KInO2 (P63/mmc)

KInO2 was derived from KRhO2 (P63/mmc) by replacing Rh by In.

How was it computed?
We optimised the atoms and lattice with plane-wave r2SCAN in VASP, keeping the symmetry. We then ran the hybrid HSE06 (VASP) on the result.

Computing times, on virtual CPUs of a shared AMD EPYC server
Method | k-points | One run
r2SCAN (VASP) | 10×10×3 | not given
MS2 (GPAW) | 10×10×3 | 5.5 min on 2 CPUs
MN15 (VASP) | 5×5×2 | not given
HSE06 (VASP) | 5×5×2 | not given
One run is the wall time to compute the 8-atom cell from scratch, at fixed geometry with those k-points, plus any analysis of its bands, orbitals and charges, which differs between methods.

For the thermal conductivity, force constants were fitted to randomly displaced supercells, with k-meshes of their own, for the phonons' Boltzmann equation with three-phonon, four-phonon and isotope scattering. The crystal is perfect, ordered and at its 0 K volume, and conduction and scattering by electrons are left out. With r2SCAN or PBEsol, half of about 90 measured crystals came within a fifth and nine in ten within a factor of 2, not counting the softest and most anharmonic, for which no value is given. Where no program gave Born charges under r2SCAN, PBEsol's were used, which in eleven tests changed a value by up to 4%. A learned potential lacks long-range dipole forces, and is typically 10 to 25% from DFT.

Where are the atoms?
data_KInO2
_symmetry_space_group_name_H-M 'P63/mmc'
_symmetry_Int_Tables_number 194
_cell_length_a 3.312
_cell_length_b 3.312
_cell_length_c 12.244
_cell_angle_alpha 90
_cell_angle_beta 90
_cell_angle_gamma 120
loop_
_atom_site_label
_atom_site_fract_x
_atom_site_fract_y
_atom_site_fract_z
O1 0.6667 0.3333 0.0931
K1 0.3333 0.6667 0.25
In1 0 0 0

What does the calculation predict?
Band gap (eV): r2SCAN gives 2.81, HSE06 gives 3.70
Formation energy (eV/atom): r2SCAN gives −1.842
Volume per atom (Å³): r2SCAN gives 14.54
Mean lattice thermal conductivity at 300 K (W/(m K)): r2SCAN gives 10.2

In r2SCAN the gap is indirect; the valence edge is mainly O p; the conduction edge is mainly In s and O s. MN15 typically makes a semiconductor's gap 1.1 eV too wide. The hybrid MN15 in the program VASP disagrees on the band gap, giving 5.27 eV.

What is known of its stability?
At 0 K, r2SCAN finds no imaginary vibration at the zone centre.